Relaxed structures: V2PdCu

Shear strain was applied to V2PdCu between [001] and [110]. The strain is the decrease of the right angle between them, in hundredths of a radian. Only the atoms relaxed in the strained cells.

V2PdCu (P4/mmm), relaxed in PBEsol (our DFT code):
{"group": "P4/mmm", "cell": {"a": 3.612, "c": 3.943}, "sites": [["Cu", "1c", 0.5, 0.5, 0], ["Pd", "1a", 0, 0, 0], ["V", "2e", 0, 0.5, 0.5]]}

V2PdCu (P4/mmm), relaxed in AM05 (VASP):
{"group": "P4/mmm", "cell": {"a": 3.609, "c": 3.943}, "sites": [["Cu", "1c", 0.5, 0.5, 0], ["Pd", "1a", 0, 0, 0], ["V", "2e", 0, 0.5, 0.5]]}

V2PdCu (P4/mmm), relaxed in mBEEF (VASP):
{"group": "P4/mmm", "cell": {"a": 3.642, "c": 3.925}, "sites": [["Cu", "1c", 0.5, 0.5, 0], ["Pd", "1a", 0, 0, 0], ["V", "2e", 0, 0.5, 0.5]]}

V2PdCu (P4/mmm), relaxed in SCAN (VASP):
{"group": "P4/mmm", "cell": {"a": 3.629, "c": 3.932}, "sites": [["Cu", "1c", 0.5, 0.5, 0], ["Pd", "1a", 0, 0, 0], ["V", "2e", 0, 0.5, 0.5]]}

V2PdCu (P4/mmm), relaxed in HSE06 (our DFT code):
{"group": "P4/mmm", "cell": {"a": 3.624, "c": 3.977}, "sites": [["Cu", "1c", 0.5, 0.5, 0], ["Pd", "1a", 0, 0, 0], ["V", "2e", 0, 0.5, 0.5]]}

V2PdCu (P4/mmm), +1.5% shear strain between [001] and [110], relaxed in r2SCAN (our DFT code):
{"group": "C2/m", "cell": {"a": 5.135, "b": 5.135, "c": 3.971, "beta": 90.86}, "sites": [["Cu", "2b", 0, 0.5, 0], ["Pd", "2a", 0, 0, 0], ["V", "4f", 0.25, 0.25, 0.5]]}

V2PdCu (P4/mmm), +1.5% shear strain between [001] and [110], relaxed in PBEsol (our DFT code):
{"group": "C2/m", "cell": {"a": 5.108, "b": 5.108, "c": 3.943, "beta": 90.86}, "sites": [["Cu", "2b", 0, 0.5, 0], ["Pd", "2a", 0, 0, 0], ["V", "4f", 0.25, 0.25, 0.5]]}

V2PdCu (P4/mmm), +1.5% shear strain between [001] and [110], relaxed in AM05 (VASP):
{"group": "C2/m", "cell": {"a": 5.104, "b": 5.104, "c": 3.943, "beta": 90.86}, "sites": [["Cu", "2b", 0, 0.5, 0], ["Pd", "2a", 0, 0, 0], ["V", "4f", 0.25, 0.25, 0.5]]}

V2PdCu (P4/mmm), +1.5% shear strain between [001] and [110], relaxed in mBEEF (VASP):
{"group": "C2/m", "cell": {"a": 5.15, "b": 5.15, "c": 3.926, "beta": 90.86}, "sites": [["Cu", "2b", 0, 0.5, 0], ["Pd", "2a", 0, 0, 0], ["V", "4f", 0.25, 0.25, 0.5]]}

V2PdCu (P4/mmm), +1.5% shear strain between [001] and [110], relaxed in SCAN (VASP):
{"group": "C2/m", "cell": {"a": 5.133, "b": 5.133, "c": 3.932, "beta": 90.86}, "sites": [["Cu", "2b", 0, 0.5, 0], ["Pd", "2a", 0, 0, 0], ["V", "4f", 0.25, 0.25, 0.5]]}

V2PdCu (P4/mmm), +1.5% shear strain between [001] and [110], relaxed in HSE06 (our DFT code):
{"group": "C2/m", "cell": {"a": 5.125, "b": 5.125, "c": 3.977, "beta": 90.86}, "sites": [["Cu", "2b", 0, 0.5, 0], ["Pd", "2a", 0, 0, 0], ["V", "4f", 0.25, 0.25, 0.5]]}

V2PdCu (P4/mmm), +3% shear strain between [001] and [110], relaxed in r2SCAN (our DFT code):
{"group": "C2/m", "cell": {"a": 5.136, "b": 5.135, "c": 3.972, "beta": 91.72}, "sites": [["Cu", "2b", 0, 0.5, 0], ["Pd", "2a", 0, 0, 0], ["V", "4f", 0.25, 0.25, 0.5]]}

V2PdCu (P4/mmm), +3% shear strain between [001] and [110], relaxed in PBEsol (our DFT code):
{"group": "C2/m", "cell": {"a": 5.108, "b": 5.108, "c": 3.944, "beta": 91.72}, "sites": [["Cu", "2b", 0, 0.5, 0], ["Pd", "2a", 0, 0, 0], ["V", "4f", 0.25, 0.25, 0.5]]}

V2PdCu (P4/mmm), +3% shear strain between [001] and [110], relaxed in AM05 (VASP):
{"group": "C2/m", "cell": {"a": 5.105, "b": 5.104, "c": 3.944, "beta": 91.72}, "sites": [["Cu", "2b", 0, 0.5, 0], ["Pd", "2a", 0, 0, 0], ["V", "4f", 0.25, 0.25, 0.5]]}

V2PdCu (P4/mmm), +3% shear strain between [001] and [110], relaxed in mBEEF (VASP):
{"group": "C2/m", "cell": {"a": 5.151, "b": 5.15, "c": 3.927, "beta": 91.72}, "sites": [["Cu", "2b", 0, 0.5, 0], ["Pd", "2a", 0, 0, 0], ["V", "4f", 0.25, 0.25, 0.5]]}

V2PdCu (P4/mmm), +3% shear strain between [001] and [110], relaxed in SCAN (VASP):
{"group": "C2/m", "cell": {"a": 5.133, "b": 5.133, "c": 3.932, "beta": 91.72}, "sites": [["Cu", "2b", 0, 0.5, 0], ["Pd", "2a", 0, 0, 0], ["V", "4f", 0.25, 0.25, 0.5]]}

V2PdCu (P4/mmm), +3% shear strain between [001] and [110], relaxed in HSE06 (our DFT code):
{"group": "C2/m", "cell": {"a": 5.125, "b": 5.125, "c": 3.977, "beta": 91.72}, "sites": [["Cu", "2b", 0, 0.5, 0], ["Pd", "2a", 0, 0, 0], ["V", "4f", 0.25, 0.25, 0.5]]}

V2PdCu (P4/mmm), +4.5% shear strain between [001] and [110], relaxed in r2SCAN (our DFT code):
{"group": "C2/m", "cell": {"a": 5.136, "b": 5.135, "c": 3.972, "beta": 92.58}, "sites": [["Cu", "2b", 0, 0.5, 0], ["Pd", "2a", 0, 0, 0], ["V", "4f", 0.25, 0.25, 0.5]]}

V2PdCu (P4/mmm), +4.5% shear strain between [001] and [110], relaxed in PBEsol (our DFT code):
{"group": "C2/m", "cell": {"a": 5.109, "b": 5.108, "c": 3.944, "beta": 92.58}, "sites": [["Cu", "2b", 0, 0.5, 0], ["Pd", "2a", 0, 0, 0], ["V", "4f", 0.25, 0.25, 0.5]]}

V2PdCu (P4/mmm), +4.5% shear strain between [001] and [110], relaxed in AM05 (VASP):
{"group": "C2/m", "cell": {"a": 5.105, "b": 5.104, "c": 3.944, "beta": 92.58}, "sites": [["Cu", "2b", 0, 0.5, 0], ["Pd", "2a", 0, 0, 0], ["V", "4f", 0.25, 0.25, 0.5]]}

V2PdCu (P4/mmm), +4.5% shear strain between [001] and [110], relaxed in mBEEF (VASP):
{"group": "C2/m", "cell": {"a": 5.151, "b": 5.15, "c": 3.927, "beta": 92.58}, "sites": [["Cu", "2b", 0, 0.5, 0], ["Pd", "2a", 0, 0, 0], ["V", "4f", 0.25, 0.25, 0.5]]}

V2PdCu (P4/mmm), +4.5% shear strain between [001] and [110], relaxed in SCAN (VASP):
{"group": "C2/m", "cell": {"a": 5.134, "b": 5.133, "c": 3.933, "beta": 92.58}, "sites": [["Cu", "2b", 0, 0.5, 0], ["Pd", "2a", 0, 0, 0], ["V", "4f", 0.25, 0.25, 0.5]]}

V2PdCu (P4/mmm), +4.5% shear strain between [001] and [110], relaxed in HSE06 (our DFT code):
{"group": "C2/m", "cell": {"a": 5.126, "b": 5.125, "c": 3.977, "beta": 92.58}, "sites": [["Cu", "2b", 0, 0.5, 0], ["Pd", "2a", 0, 0, 0], ["V", "4f", 0.25, 0.25, 0.5]]}
